Relaxed structures: Pb2ZrTiO6

A uniaxial stress strained Pb2ZrTiO6 along [010]. Positive strain is tensile. Indices refer to the conventional cell of the ordered crystal (Pmm2). On the tetragonal axes of the simpler crystal in which Ti and Zr aren't told apart, [010] is of the type <100>. The atoms and the rest of the lattice relaxed, so that the only stress is the imposed one.

Pb2ZrTiO6 (Pmm2), -1.5% uniaxial strain along [010], relaxed in PBEsol (VASP):
{"group": "Pmm2", "cell": {"a": 4.016, "b": 7.821, "c": 4.316}, "sites": [["O", "1a", 0, 0, 0.5021], ["O", "1b", 0, 0.5, 0.5182], ["O", "1c", 0.5, 0, 0.0081], ["O", "1d", 0.5, 0.5, 0.9713], ["O", "2h", 0.5, 0.2384, 0.5175], ["Pb", "2g", 0, 0.2412, 0.8709], ["Ti", "1c", 0.5, 0, 0.4162], ["Zr", "1d", 0.5, 0.5, 0.4269]]}

Pb2ZrTiO6 (Pmm2), -3% uniaxial strain along [010], relaxed in PBEsol (VASP):
{"group": "Pmm2", "cell": {"a": 4.015, "b": 7.702, "c": 4.389}, "sites": [["O", "1a", 0, 0, 0.5009], ["O", "1b", 0, 0.5, 0.5167], ["O", "1c", 0.5, 0, 0.0123], ["O", "1d", 0.5, 0.5, 0.9734], ["O", "2h", 0.5, 0.2385, 0.5237], ["Pb", "2g", 0, 0.2417, 0.8681], ["Ti", "1c", 0.5, 0, 0.4127], ["Zr", "1d", 0.5, 0.5, 0.4199]]}

Pb2ZrTiO6 (Pmm2), -4.5% uniaxial strain along [010], relaxed in PBEsol (VASP):
{"group": "Pmm2", "cell": {"a": 4.005, "b": 7.583, "c": 4.494}, "sites": [["O", "1a", 0, 0, 0.4995], ["O", "1b", 0, 0.5, 0.5158], ["O", "1c", 0.5, 0, 0.0185], ["O", "1d", 0.5, 0.5, 0.9778], ["O", "2h", 0.5, 0.2387, 0.5302], ["Pb", "2g", 0, 0.2422, 0.8635], ["Ti", "1c", 0.5, 0, 0.4086], ["Zr", "1d", 0.5, 0.5, 0.4119]]}

Pb2ZrTiO6 (Pmm2), -4.5% uniaxial strain along [010], other dimensions held, relaxed in PBEsol (VASP):
{"group": "Pmm2", "cell": {"a": 4.012, "b": 7.583, "c": 4.264}, "sites": [["O", "1a", 0, 0, 0.4936], ["O", "1b", 0, 0.5, 0.5108], ["O", "1c", 0.5, 0, 0.9996], ["O", "1d", 0.5, 0.5, 0.9636], ["O", "2h", 0.5, 0.2382, 0.526], ["Pb", "2g", 0, 0.2414, 0.8811], ["Ti", "1c", 0.5, 0, 0.4144], ["Zr", "1d", 0.5, 0.5, 0.4235]]}
